Relaxed structures: Mg3Pt7

Films of Mg3Pt7 with (100) faces were cut to different thicknesses. Each has the bulk's composition, and bare surfaces. Indices refer to the conventional cell of the ordered crystal (C2/m). On the cubic axes of the simpler crystal in which Mg and Pt aren't told apart, (100) is of the type {110}. The in-plane lattice was held at the bulk's, and all atoms relaxed.

Mg3Pt7 (C2/m), relaxed in PBEsol:
{"group": "C2/m", "cell": {"a": 14.212, "b": 3.937, "c": 5.529, "beta": 102.6}, "sites": [["Mg", "2a", 0, 0, 0], ["Mg", "4i", 0.1944, 0, 0.6053], ["Pt", "2c", 0, 0, 0.5], ["Pt", "4i", 0.1003, 0.5, 0.8022], ["Pt", "4i", 0.1021, 0.5, 0.3012], ["Pt", "4i", 0.2015, 0, 0.1035]]}

Mg3Pt7 (C2/m), relaxed in r2SCAN+D3(BJ):
{"group": "C2/m", "cell": {"a": 14.207, "b": 3.931, "c": 5.519, "beta": 102.73}, "sites": [["Mg", "2a", 0, 0, 0], ["Mg", "4i", 0.1943, 0, 0.6063], ["Pt", "2c", 0, 0, 0.5], ["Pt", "4i", 0.0999, 0.5, 0.803], ["Pt", "4i", 0.103, 0.5, 0.303], ["Pt", "4i", 0.2017, 0, 0.1055]]}

The (100) surface of Mg3Pt7 (C2/m), 6.9 Å film, relaxed in r2SCAN:
10
Lattice="3.9519 0 0 0 5.5514 0 0 0 18.5892" pbc="T T F"
Mg 1.976 4.332 6.562
Pt 1.976 1.556 6.705
Pt 0 0.15 7.823
Pt 0 2.962 7.823
Mg 1.976 1.556 9.295
Pt 1.976 4.332 9.295
Pt 0 0.15 10.767
Pt 0 2.962 10.767
Pt 1.976 1.556 11.884
Mg 1.976 4.332 12.027

The (100) surface of Mg3Pt7 (C2/m), 6.9 Å film, relaxed in PBEsol:
10
Lattice="3.9368 0 0 0 5.5291 0 0 0 18.5892" pbc="T T F"
Mg 1.968 4.315 6.552
Pt 1.968 1.55 6.718
Pt 0 0.151 7.844
Pt 0 2.949 7.844
Mg 1.968 1.55 9.295
Pt 1.968 4.315 9.295
Pt 0 0.151 10.746
Pt 0 2.949 10.746
Pt 1.968 1.55 11.871
Mg 1.968 4.315 12.037

The (100) surface of Mg3Pt7 (C2/m), 6.9 Å film, relaxed in r2SCAN+D3(BJ):
10
Lattice="3.9314 0 0 0 5.5193 0 0 0 18.5892" pbc="T T F"
Mg 1.966 4.307 6.557
Pt 1.966 1.547 6.694
Pt 0 0.151 7.829
Pt 0 2.943 7.829
Mg 1.966 1.547 9.295
Pt 1.966 4.307 9.295
Pt 0 0.151 10.761
Pt 0 2.943 10.761
Pt 1.966 1.547 11.895
Mg 1.966 4.307 12.033

The (100) surface of Mg3Pt7 (C2/m), 13.9 Å film, relaxed in r2SCAN:
20
Lattice="3.9519 0 0 0 5.5514 0 0 0 25.5246" pbc="T T F"
Mg 1.976 4.325 6.543
Pt 1.976 1.551 6.704
Pt 0 0.158 7.812
Pt 0 2.961 7.83
Mg 1.976 1.57 9.333
Pt 1.976 4.371 9.27
Pt 0 0.192 10.721
Pt 0 2.965 10.663
Mg 1.976 4.339 11.981
Pt 1.976 1.597 12.091
Pt 0 3.072 13.434
Mg 0 0.33 13.544
Pt 1.976 4.477 14.803
Pt 1.976 1.704 14.862
Mg 0 3.099 16.191
Pt 0 0.298 16.255
Pt 1.976 1.708 17.694
Pt 1.976 4.511 17.712
Pt 0 3.117 18.821
Mg 0 0.343 18.981

The (100) surface of Mg3Pt7 (C2/m), 13.9 Å film, relaxed in PBEsol:
20
Lattice="3.9368 0 0 0 5.5291 0 0 0 25.5246" pbc="T T F"
Mg 1.968 4.311 6.546
Pt 1.968 1.549 6.734
Pt 0 0.16 7.85
Pt 0 2.948 7.868
Mg 1.968 1.564 9.348
Pt 1.968 4.347 9.284
Pt 0 0.196 10.72
Pt 0 2.957 10.677
Mg 1.968 4.332 11.989
Pt 1.968 1.601 12.092
Pt 0 3.049 13.433
Mg 0 0.318 13.536
Pt 1.968 1.693 14.847
Pt 1.968 4.453 14.804
Pt 0 0.303 16.241
Mg 0 3.086 16.176
Pt 1.968 1.702 17.657
Pt 1.968 4.49 17.674
Pt 0 3.101 18.791
Mg 0 0.339 18.978

The (100) surface of Mg3Pt7 (C2/m), 13.9 Å film, relaxed in r2SCAN+D3(BJ):
20
Lattice="3.9314 0 0 0 5.5193 0 0 0 25.5246" pbc="T T F"
Mg 1.966 4.297 6.554
Pt 1.966 1.539 6.708
Pt 0 0.155 7.836
Pt 0 2.938 7.853
Mg 1.966 1.556 9.344
Pt 1.966 4.34 9.286
Pt 0 0.186 10.732
Pt 0 2.943 10.673
Mg 1.966 4.315 11.988
Pt 1.966 1.585 12.095
Pt 0 3.057 13.43
Mg 0 0.326 13.537
Pt 1.966 4.455 14.792
Pt 1.966 1.699 14.852
Pt 0 0.302 16.239
Mg 0 3.086 16.18
Pt 1.966 1.704 17.672
Pt 1.966 4.487 17.689
Pt 0 3.103 18.816
Mg 0 0.345 18.97

The (100) surface of Mg3Pt7 (C2/m), 20.8 Å film, relaxed in r2SCAN:
30
Lattice="3.9519 0 0 0 5.5514 0 0 0 32.4599" pbc="T T F"
Mg 1.976 4.317 6.522
Pt 1.976 1.544 6.681
Pt 0 0.149 7.791
Pt 0 2.954 7.811
Pt 1.976 4.362 9.249
Mg 1.976 1.564 9.314
Pt 0 2.96 10.647
Pt 0 0.187 10.698
Mg 1.976 4.331 11.96
Pt 1.976 1.589 12.074
Pt 0 3.057 13.421
Mg 0 0.318 13.522
Pt 1.976 1.706 14.843
Pt 1.976 4.472 14.789
Pt 0 0.337 16.23
Mg 0 3.113 16.23
Pt 1.976 4.519 17.617
Pt 1.976 1.753 17.671
Mg 0 0.355 18.938
Pt 0 3.168 19.038
Pt 1.976 4.636 20.386
Mg 1.976 1.894 20.5
Pt 0 0.487 21.762
Pt 0 3.265 21.813
Mg 1.976 4.661 23.146
Pt 1.976 1.863 23.211
Pt 0 3.271 24.649
Pt 0 0.525 24.669
Pt 1.976 4.681 25.779
Mg 1.976 1.908 25.938

The (100) surface of Mg3Pt7 (C2/m), 20.8 Å film, relaxed in PBEsol:
30
Lattice="3.9368 0 0 0 5.5291 0 0 0 32.4599" pbc="T T F"
Mg 1.968 4.303 6.544
Pt 1.968 1.542 6.732
Pt 0 0.151 7.847
Pt 0 2.943 7.867
Mg 1.968 1.558 9.347
Pt 1.968 4.339 9.282
Pt 0 0.192 10.716
Pt 0 2.953 10.68
Mg 1.968 4.325 11.986
Pt 1.968 1.594 12.093
Pt 0 3.039 13.439
Mg 0 0.31 13.53
Pt 1.968 1.696 14.846
Pt 1.968 4.45 14.807
Pt 0 0.335 16.23
Mg 0 3.1 16.23
Pt 1.968 4.504 17.614
Pt 1.968 1.75 17.653
Mg 0 0.361 18.93
Pt 0 3.161 19.021
Pt 1.968 4.606 20.367
Mg 1.968 1.875 20.474
Pt 0 0.479 21.744
Pt 0 3.247 21.78
Mg 1.968 4.642 23.113
Pt 1.968 1.861 23.178
Pt 0 0.52 24.613
Pt 0 3.257 24.593
Pt 1.968 4.657 25.728
Mg 1.968 1.897 25.916

The (100) surface of Mg3Pt7 (C2/m), 20.8 Å film, relaxed in r2SCAN+D3(BJ):
30
Lattice="3.9314 0 0 0 5.5193 0 0 0 32.4599" pbc="T T F"
Mg 1.966 4.294 6.554
Pt 1.966 1.536 6.707
Pt 0 0.15 7.835
Pt 0 2.936 7.854
Mg 1.966 1.553 9.344
Pt 1.966 4.335 9.286
Pt 0 0.184 10.73
Pt 0 2.941 10.677
Mg 1.966 4.309 11.987
Pt 1.966 1.578 12.098
Pt 0 3.043 13.436
Mg 0 0.316 13.534
Pt 1.966 4.449 14.796
Pt 1.966 1.699 14.851
Pt 0 0.335 16.23
Mg 0 3.094 16.23
Pt 1.966 4.49 17.609
Pt 1.966 1.74 17.664
Mg 0 0.354 18.926
Pt 0 3.146 19.024
Pt 1.966 4.611 20.362
Mg 1.966 1.88 20.473
Pt 0 0.486 21.73
Pt 0 3.248 21.783
Mg 1.966 4.636 23.115
Pt 1.966 1.854 23.174
Pt 0 0.519 24.625
Pt 0 3.253 24.606
Pt 1.966 4.653 25.753
Mg 1.966 1.895 25.906
